Crystal record: W2SiGe (Pmmm)

W2SiGe was built from Ti2SiGe (Pmm2; itself made from TiSi by substitution) by replacing Ti by W.

Method
The geometry is from r2SCAN (VASP, 500 eV cutoff) under symmetry constraints. Single-point runs followed with PBE+SOC (GPAW). Values from PBE (VASP) follow a separate relaxation.

Computing times, on virtual CPUs of a shared server
Method | k-points | One run
r2SCAN (VASP) | 10×10×9 | not given
r2SCAN (GPAW) | 10×10×9 | 2.7 min on 8 CPUs
PBE (VASP) | 10×10×9 | not given
PBE+SOC (GPAW) | 10×10×9 | 3.4 min on 2 CPUs
TPSS (VASP) | 10×10×9 | not given
One run is the wall time to compute the 4-atom cell from scratch, at fixed geometry with those k-points, plus any analysis of its bands, orbitals and charges, which differs between methods.

A machine-learned potential finds that this structure, once disturbed, distorts and gains at least 169 meV per atom. The density of states is a broadened average over interpolated bands, and can be 20% or more from the value at the Fermi level itself. The Fermi velocity is from interpolated bands, which at times puts it 10 to 20% too low.

Properties
Property | Method and value
Formation energy (eV/atom) | r2SCAN gives 0.431, PBE gives 0.358
Volume per atom (Å³) | r2SCAN gives 14.94, PBE gives 15.27
Density of states at E_F (states/eV per atom) | r2SCAN gives 0.63, PBE gives 0.69, PBE+SOC gives 0.67
Mean Fermi velocity (10⁵ m/s) | r2SCAN gives 6.7, PBE gives 6.3, PBE+SOC gives 6.0

It has no band gap in r2SCAN, and the states at the Fermi level are mainly W d.

Stability
At 0 K, the machine-learned potential PET-OMat-S finds it unstable, with imaginary vibration at the zone centre (down to 130i cm⁻¹). In r2SCAN it is unstable against its elements.

Structure
data_W2SiGe
_symmetry_space_group_name_H-M 'Pmmm'
_symmetry_Int_Tables_number 47
_cell_length_a 3.252
_cell_length_b 3.989
_cell_length_c 4.606
_cell_angle_alpha 90
_cell_angle_beta 90
_cell_angle_gamma 90
loop_
_atom_site_label
_atom_site_fract_x
_atom_site_fract_y
_atom_site_fract_z
Si1 0.5 0.5 0
W1 0 0 0
W2 0.5 0 0.5
Ge1 0 0.5 0.5